Crystal record: Ti3V3MoW2Co3 (Imm2)

Ti3V3MoW2Co3 was modelled from TiVMoCo (F-43m) by replacing 66.7% of the Mo by W in an ordered pattern.

How was it computed?
The geometry is from r2SCAN (500 eV cutoff) under symmetry constraints. Values from PBEsol and the machine-learned potential SevenNet-0 follow a separate relaxation.

Computing times, on virtual CPUs of a shared AMD EPYC server
Method | k-points | One run
r2SCAN | 8×8×8 | 3.5 min on 1 CPU
PBEsol | 8×8×8 | 2.1 min on 1 CPU
SevenNet-0 | n/a | under 1 s on 1 CPU
One run is the wall time to compute the 12-atom cell from scratch, at fixed geometry with those k-points, plus any analysis of its bands, orbitals and charges, which differs between methods.

The properties listed below are for a state with no moment on Co. The density of states is a broadened average over interpolated bands, and can be 20% or more from the value at the Fermi level itself.

What does the calculation predict?
Property | r2SCAN | PBEsol | SevenNet-0
Formation energy (eV/atom) | −0.099 | −0.163 | −0.203
Volume per atom (Å³) | 13.58 | 13.32 | 13.93
Bulk modulus (GPa) | n/a | 221 | 210
Density of states within 0.4 eV of E_F (states/eV per atom) | 0.69 | 0.78 | n/a
Shear modulus (GPa) | n/a | 100 | 33

It has no band gap in r2SCAN, and the states at the Fermi level are mainly Co d and V d.

What is known of its stability?
At 0 K, r2SCAN finds no imaginary vibration at the zone centre.

Where are the atoms?
The crystal is orthorhombic (Imm2). Its primitive cell in extended XYZ format, in Å:
12
Lattice="0 -3.0056 3.0056 -6.0119 0 0 -3.0059 -6.0117 -3.0061" pbc="T T T"
Ti -3.016 -6.004 -2.999
Ti -3.016 -3.013 -0.008
Ti -5.994 -6.011 0
V -6.014 -3.006 -0.001
V -3 -6.011 0
V -6.014 -6.011 -3.006
Co -7.514 -4.509 -1.503
Co -1.504 -1.507 1.499
Co -4.51 -4.505 1.506
W -7.515 -7.512 -1.501
W -1.503 -4.511 1.5
Mo -4.509 -4.509 -1.503